Computed properties of CdSbBr (P21/m)

CdSbBr was built from CdSbI (P21/m) by replacing I by Br.

Method
We optimised the atoms and lattice with plane-wave rVV10 in our DFT code, keeping the symmetry. We then ran the hybrid r2SCAN50 (VASP) on the result. For comparison we relaxed it with the machine-learned potential PET-OMAD-S+D3(BJ).

Computing times, on virtual CPUs of a shared AMD EPYC server
Method | k-points | One run
rVV10 (our DFT code) | 6×6×3 | 33 s on 1 CPU
r2SCAN50 (VASP) | 3×3×2 | not given
PET-OMAD-S+D3(BJ) | n/a | under 1 s on 1 CPU
One run is the wall time to compute the 6-atom cell from scratch, at fixed geometry with those k-points, plus any analysis of its bands, orbitals and charges, which differs between methods.

An atom moved by 1.6 Å as the cell relaxed, so its bonds may not be those that it was built with. The r2SCAN50 k-mesh misses a band edge, which was reached by a step of 0.65 eV along the rVV10 bands. Spin-orbit coupling is left out of the properties listed below, though the crystal holds Sb. The formation energy's elemental references include the Br2 molecule. r2SCAN50 is a global hybrid on r2SCAN. r2SCAN50 typically makes a semiconductor's gap 2.2 eV too wide. The geometry comes from the rVV10 functional, which tends to make lattice constants too large, by up to about 3%. A review of the runs doubts the band gap, volume per atom and bulk modulus from r2SCAN+D3(BJ) (VASP) and PET-OMAD-S+D3(BJ), as this method may have relaxed the cell to another structure than the given one.

Structure
The crystal is monoclinic (P21/m). Its primitive cell in extended XYZ format, in Å:
6
Lattice="4.8195 0 0.1306 0 4.2733 0 -2.1289 0 9.1659" pbc="T T T"
Cd 3.426 3.205 2.879
Cd -0.735 1.068 6.418
Sb 1.661 3.205 0.722
Sb 1.03 1.068 8.575
Br 2.464 3.205 5.672
Br 0.227 1.068 3.625

Stability
At 0 K, rVV10 finds no imaginary vibration at the zone centre.

Properties
Property | rVV10 | PET-OMAD-S+D3(BJ) | r2SCAN50
Band gap (eV) | 0.72 | n/a | 3.21
Formation energy (eV/atom) | −0.546 | −0.450 | n/a
Volume per atom (Å³) | 31.66 | 28.78 | n/a
Bulk modulus (GPa) | 24 | 28 | n/a

In rVV10 the gap is indirect. PBEsol+D3(BJ) in the program VASP has no result, as its relaxation didn't settle in 14 steps. r2SCAN+D3(BJ) in the program VASP has no result, as its relaxation didn't settle in 14 steps.